Relaxed structures: Nb6C3N

In Nb6C3N, one C atom in 12 (site 1 of 3) was replaced by B, P or Ge. All runs used one cell of 40 atoms, in which the atoms and the lattice relaxed.

Nb6C3N (R3), relaxed in r2SCAN+SOC:
{"group": "R3", "cell": {"a": 5.428, "c": 15.124}, "sites": [["C", "3a", 0, 0, 0.0906], ["C", "3a", 0, 0, 0.409], ["C", "3a", 0, 0, 0.909], ["N", "3a", 0, 0, 0.5916], ["Nb", "9b", 0.0086, 0.3405, 0.6666], ["Nb", "9b", 0.0107, 0.6688, 0.1667]]}

Nb6C3N (R3), relaxed in HSE06:
{"group": "R3", "cell": {"a": 5.4, "c": 15.004}, "sites": [["C", "3a", 0, 0, 0.091], ["C", "3a", 0, 0, 0.591], ["C", "3a", 0, 0, 0.9095], ["N", "3a", 0, 0, 0.4083], ["Nb", "9b", 0.0014, 0.326, 0.0001], ["Nb", "9b", 0.0023, 0.6776, 0.4999]]}

B substituting for C (site 1 of 3) in Nb6C3N (R3), 1 in 12, relaxed in r2SCAN:
{"group": "R3", "cell": {"a": 10.889, "c": 15.101}, "sites": [["B", "3a", 0, 0, 0.9103], ["C", "3a", 0, 0, 0.0892], ["C", "3a", 0, 0, 0.4089], ["C", "9b", 0.0007, 0.5007, 0.0905], ["C", "9b", 0.0007, 0.5, 0.4089], ["C", "9b", 0.1667, 0.8332, 0.242], ["N", "3a", 0, 0, 0.5919], ["N", "9b", 0.1672, 0.3351, 0.9251], ["Nb", "9b", 0.0005, 0.1617, 0.5001], ["Nb", "9b", 0.0007, 0.338, 0.9999], ["Nb", "9b", 0.0007, 0.6619, 0.5], ["Nb", "9b", 0.0031, 0.8359, 0.0011], ["Nb", "9b", 0.0038, 0.1756, 0.8333], ["Nb", "9b", 0.0041, 0.8336, 0.3331], ["Nb", "9b", 0.1676, 0.6714, 0.3332], ["Nb", "9b", 0.1681, 0.4968, 0.833]]}

B substituting for C (site 1 of 3) in Nb6C3N (R3), 1 in 12, relaxed in PBEsol:
{"group": "R3", "cell": {"a": 10.802, "c": 15.032}, "sites": [["B", "3a", 0, 0, 0.9108], ["C", "3a", 0, 0, 0.0886], ["C", "3a", 0, 0, 0.4092], ["C", "9b", 0.0007, 0.5, 0.4092], ["C", "9b", 0.0009, 0.5007, 0.0901], ["C", "9b", 0.1667, 0.8332, 0.2424], ["N", "3a", 0, 0, 0.5913], ["N", "9b", 0.1671, 0.335, 0.9245], ["Nb", "9b", 0.0003, 0.1612, 0.5001], ["Nb", "9b", 0.0009, 0.6617, 0.5001], ["Nb", "9b", 0.0009, 0.3382, 0.9999], ["Nb", "9b", 0.0031, 0.8357, 0.0012], ["Nb", "9b", 0.0041, 0.1759, 0.8333], ["Nb", "9b", 0.0042, 0.8335, 0.333], ["Nb", "9b", 0.1679, 0.6717, 0.3333], ["Nb", "9b", 0.168, 0.4965, 0.833]]}

B substituting for C (site 1 of 3) in Nb6C3N (R3), 1 in 12, relaxed in r2SCAN+SOC:
{"group": "R3", "cell": {"a": 10.888, "c": 15.104}, "sites": [["B", "3a", 0, 0, 0.9103], ["C", "3a", 0, 0, 0.0892], ["C", "3a", 0, 0, 0.4089], ["C", "9b", 0.0007, 0.5007, 0.0905], ["C", "9b", 0.0007, 0.5, 0.4089], ["C", "9b", 0.1667, 0.8332, 0.242], ["N", "3a", 0, 0, 0.5919], ["N", "9b", 0.1672, 0.3351, 0.9251], ["Nb", "9b", 0.0005, 0.1617, 0.5001], ["Nb", "9b", 0.0007, 0.338, 0.9999], ["Nb", "9b", 0.0007, 0.6619, 0.5001], ["Nb", "9b", 0.0031, 0.8359, 0.0011], ["Nb", "9b", 0.0038, 0.1756, 0.8333], ["Nb", "9b", 0.0041, 0.8336, 0.333], ["Nb", "9b", 0.1676, 0.6713, 0.3332], ["Nb", "9b", 0.1681, 0.4968, 0.833]]}

B substituting for C (site 1 of 3) in Nb6C3N (R3), 1 in 12, relaxed in HSE06:
{"group": "R3", "cell": {"a": 10.833, "c": 14.985}, "sites": [["B", "3a", 0, 0, 0.9106], ["C", "3a", 0, 0, 0.089], ["C", "3a", 0, 0, 0.4088], ["C", "9b", 0.0008, 0.5007, 0.0904], ["C", "9b", 0.0008, 0.4999, 0.4089], ["C", "9b", 0.1667, 0.8331, 0.242], ["N", "3a", 0, 0, 0.5919], ["N", "9b", 0.1672, 0.3351, 0.9251], ["Nb", "9b", 0.0004, 0.1615, 0.5001], ["Nb", "9b", 0.0006, 0.338, 0.9998], ["Nb", "9b", 0.0008, 0.6619, 0.5001], ["Nb", "9b", 0.0032, 0.8358, 0.0012], ["Nb", "9b", 0.0037, 0.1757, 0.8333], ["Nb", "9b", 0.0042, 0.8337, 0.3329], ["Nb", "9b", 0.1677, 0.6714, 0.3331], ["Nb", "9b", 0.1682, 0.4969, 0.8331]]}

P substituting for C (site 1 of 3) in Nb6C3N (R3), 1 in 12, relaxed in r2SCAN:
{"group": "R3", "cell": {"a": 10.931, "c": 15.24}, "sites": [["C", "3a", 0, 0, 0.0911], ["C", "3a", 0, 0, 0.4097], ["C", "9b", 0.0032, 0.502, 0.0899], ["C", "9b", 0.1651, 0.8314, 0.2422], ["C", "9b", 0.1662, 0.3345, 0.7415], ["N", "3a", 0, 0, 0.5923], ["N", "9b", 0.1681, 0.8309, 0.9253], ["Nb", "9b", 0.0013, 0.3395, 0.9984], ["Nb", "9b", 0.0045, 0.8341, 0.3338], ["Nb", "9b", 0.0052, 0.1884, 0.8282], ["Nb", "9b", 0.0053, 0.6719, 0.834], ["Nb", "9b", 0.0065, 0.8329, 0.0064], ["Nb", "9b", 0.1608, 0.0006, 0.5004], ["Nb", "9b", 0.168, 0.0031, 0.1677], ["Nb", "9b", 0.1681, 0.6715, 0.3326], ["P", "3a", 0, 0, 0.9058]]}

P substituting for C (site 1 of 3) in Nb6C3N (R3), 1 in 12, relaxed in PBEsol:
{"group": "R3", "cell": {"a": 10.845, "c": 15.161}, "sites": [["C", "3a", 0, 0, 0.0902], ["C", "3a", 0, 0, 0.4099], ["C", "9b", 0.0036, 0.5022, 0.0893], ["C", "9b", 0.1651, 0.8314, 0.2425], ["C", "9b", 0.1664, 0.3345, 0.7419], ["N", "3a", 0, 0, 0.5919], ["N", "9b", 0.1686, 0.8313, 0.9248], ["Nb", "9b", 0.0007, 0.6612, 0.5007], ["Nb", "9b", 0.0012, 0.3395, 0.9986], ["Nb", "9b", 0.0045, 0.8341, 0.3336], ["Nb", "9b", 0.005, 0.1886, 0.8288], ["Nb", "9b", 0.0067, 0.833, 0.0062], ["Nb", "9b", 0.1604, 0.0009, 0.5005], ["Nb", "9b", 0.1683, 0.6719, 0.3329], ["Nb", "9b", 0.1683, 0.0034, 0.1676], ["P", "3a", 0, 0, 0.906]]}

P substituting for C (site 1 of 3) in Nb6C3N (R3), 1 in 12, relaxed in r2SCAN+SOC:
{"group": "R3", "cell": {"a": 10.931, "c": 15.241}, "sites": [["C", "3a", 0, 0, 0.0911], ["C", "3a", 0, 0, 0.4097], ["C", "9b", 0.0033, 0.502, 0.0898], ["C", "9b", 0.1651, 0.8315, 0.2422], ["C", "9b", 0.1662, 0.3345, 0.7415], ["N", "3a", 0, 0, 0.5923], ["N", "9b", 0.1681, 0.8309, 0.9253], ["Nb", "9b", 0.0013, 0.3394, 0.9984], ["Nb", "9b", 0.0045, 0.8342, 0.3338], ["Nb", "9b", 0.0052, 0.1884, 0.8282], ["Nb", "9b", 0.0053, 0.6719, 0.834], ["Nb", "9b", 0.0065, 0.8329, 0.0064], ["Nb", "9b", 0.1607, 0.0006, 0.5004], ["Nb", "9b", 0.168, 0.0031, 0.1677], ["Nb", "9b", 0.1681, 0.6715, 0.3326], ["P", "3a", 0, 0, 0.9058]]}

P substituting for C (site 1 of 3) in Nb6C3N (R3), 1 in 12, relaxed in HSE06:
{"group": "R3", "cell": {"a": 10.872, "c": 15.132}, "sites": [["C", "3a", 0, 0, 0.0909], ["C", "3a", 0, 0, 0.4097], ["C", "9b", 0.0033, 0.5017, 0.0898], ["C", "9b", 0.165, 0.8314, 0.2422], ["C", "9b", 0.1661, 0.3346, 0.7414], ["N", "3a", 0, 0, 0.5923], ["N", "9b", 0.168, 0.8307, 0.9252], ["Nb", "9b", 0.0015, 0.3395, 0.9984], ["Nb", "9b", 0.0047, 0.8342, 0.3339], ["Nb", "9b", 0.0053, 0.1885, 0.8281], ["Nb", "9b", 0.0055, 0.6721, 0.834], ["Nb", "9b", 0.0062, 0.8328, 0.0064], ["Nb", "9b", 0.1606, 0.0006, 0.5006], ["Nb", "9b", 0.1681, 0.0033, 0.1678], ["Nb", "9b", 0.1684, 0.6717, 0.3327], ["P", "3a", 0, 0, 0.9059]]}

Ge substituting for C (site 1 of 3) in Nb6C3N (R3), 1 in 12, relaxed in r2SCAN:
{"group": "R3", "cell": {"a": 10.982, "c": 15.216}, "sites": [["C", "3a", 0, 0, 0.0883], ["C", "3a", 0, 0, 0.4099], ["C", "9b", 0.0051, 0.503, 0.0898], ["C", "9b", 0.1642, 0.8305, 0.2421], ["C", "9b", 0.1657, 0.3343, 0.7411], ["Ge", "3a", 0, 0, 0.9036], ["N", "3a", 0, 0, 0.5933], ["N", "9b", 0.1695, 0.8297, 0.9255], ["Nb", "9b", 0.0019, 0.3404, 0.9979], ["Nb", "9b", 0.0045, 0.1955, 0.8281], ["Nb", "9b", 0.005, 0.8352, 0.3339], ["Nb", "9b", 0.0059, 0.6724, 0.8344], ["Nb", "9b", 0.0085, 0.8303, 0.0079], ["Nb", "9b", 0.1605, 0.002, 0.5009], ["Nb", "9b", 0.1659, 0.0016, 0.167], ["Nb", "9b", 0.1684, 0.672, 0.3332]]}

Ge substituting for C (site 1 of 3) in Nb6C3N (R3), 1 in 12, relaxed in PBEsol:
{"group": "R3", "cell": {"a": 10.899, "c": 15.129}, "sites": [["C", "3a", 0, 0, 0.087], ["C", "3a", 0, 0, 0.41], ["C", "9b", 0.0056, 0.5034, 0.0893], ["C", "9b", 0.1642, 0.8306, 0.2424], ["C", "9b", 0.1659, 0.3345, 0.7416], ["Ge", "3a", 0, 0, 0.9031], ["N", "3a", 0, 0, 0.593], ["N", "9b", 0.1698, 0.3398, 0.925], ["Nb", "9b", 0.0008, 0.6607, 0.5012], ["Nb", "9b", 0.0018, 0.3404, 0.9982], ["Nb", "9b", 0.0043, 0.1965, 0.829], ["Nb", "9b", 0.0049, 0.8352, 0.3335], ["Nb", "9b", 0.0085, 0.8302, 0.0075], ["Nb", "9b", 0.1602, 0.0024, 0.501], ["Nb", "9b", 0.166, 0.0019, 0.1669], ["Nb", "9b", 0.1684, 0.6724, 0.3336]]}

Ge substituting for C (site 1 of 3) in Nb6C3N (R3), 1 in 12, relaxed in r2SCAN+SOC:
{"group": "R3", "cell": {"a": 10.982, "c": 15.218}, "sites": [["C", "3a", 0, 0, 0.0883], ["C", "3a", 0, 0, 0.4099], ["C", "9b", 0.0051, 0.503, 0.0898], ["C", "9b", 0.1643, 0.8306, 0.2421], ["C", "9b", 0.1657, 0.3343, 0.7412], ["Ge", "3a", 0, 0, 0.9036], ["N", "3a", 0, 0, 0.5933], ["N", "9b", 0.1695, 0.8298, 0.9255], ["Nb", "9b", 0.0018, 0.3403, 0.9979], ["Nb", "9b", 0.0045, 0.1954, 0.8281], ["Nb", "9b", 0.005, 0.8352, 0.3338], ["Nb", "9b", 0.0058, 0.6724, 0.8345], ["Nb", "9b", 0.0085, 0.8304, 0.0079], ["Nb", "9b", 0.1605, 0.002, 0.5008], ["Nb", "9b", 0.1659, 0.0016, 0.167], ["Nb", "9b", 0.1684, 0.672, 0.3332]]}

Ge substituting for C (site 1 of 3) in Nb6C3N (R3), 1 in 12, relaxed in HSE06:
{"group": "R3", "cell": {"a": 10.927, "c": 15.099}, "sites": [["C", "3a", 0, 0, 0.0879], ["C", "3a", 0, 0, 0.4099], ["C", "9b", 0.0053, 0.5029, 0.0898], ["C", "9b", 0.164, 0.8303, 0.2422], ["C", "9b", 0.1655, 0.3344, 0.741], ["Ge", "3a", 0, 0, 0.9032], ["N", "3a", 0, 0, 0.5934], ["N", "9b", 0.1696, 0.8296, 0.9253], ["Nb", "9b", 0.0022, 0.3406, 0.9979], ["Nb", "9b", 0.0045, 0.1962, 0.8283], ["Nb", "9b", 0.005, 0.8351, 0.3339], ["Nb", "9b", 0.0063, 0.6729, 0.8345], ["Nb", "9b", 0.0082, 0.8303, 0.0078], ["Nb", "9b", 0.1604, 0.0023, 0.501], ["Nb", "9b", 0.1657, 0.0016, 0.167], ["Nb", "9b", 0.1687, 0.6722, 0.3333]]}
